Relaxed structures: HfZr2Ti2N5

The amount of Cl in HfZr2Ti2N5 was varied, by putting it in place of one N atom (next to 1 Ti and 5 Zr) in cells of 20 and 10 atoms. In each cell the atoms and the lattice relaxed.

Cl substituting for N (next to 1 Ti and 5 Zr) in HfZr2Ti2N5 (I4/mmm), 10% Cl, relaxed in PBE (VASP):
20
Lattice="4.4121 0 0 0 0 -4.4137 0 13.5916 -2.2068" pbc="T T T"
N 0 2.104 -4.414
Ti 2.206 2.101 -4.414
Zr 0 4.25 -4.414
Cl 2.206 6.221 -4.414
N 0 9.028 -4.414
Zr 2.206 9.104 -4.414
Ti 0 11.246 -4.414
N 2.206 11.287 -4.414
N 0 13.498 -4.414
Hf 2.206 13.509 -4.414
N 2.206 2.105 -2.207
Ti 0 2.188 -2.207
Zr 2.206 4.251 -2.207
N 0 4.441 -2.207
N 2.206 9.038 -2.207
Zr 0 9.162 -2.207
N 0 11.293 -2.207
Ti 2.206 11.27 -2.207
Hf 0 13.51 -2.207
N 2.206 13.494 -2.207

Cl substituting for N (next to 1 Ti and 5 Zr) in HfZr2Ti2N5 (I4/mmm), 20% Cl, relaxed in PBE (VASP):
10
Lattice="-2.2078 0 -2.2078 2.2078 0 -2.2078 -2.2078 -13.4423 0" pbc="T T T"
Ti -2.208 -11.406 -2.208
N 0 -11.395 -2.208
Zr 0 -9.227 -2.208
Cl -2.208 -7.413 -2.208
Zr -2.208 -4.57 -2.208
N 0 -4.617 -2.208
N -2.208 -2.379 -2.208
Ti 0 -2.433 -2.208
N 0 -0.18 -2.208
Hf -2.208 -0.148 -2.208
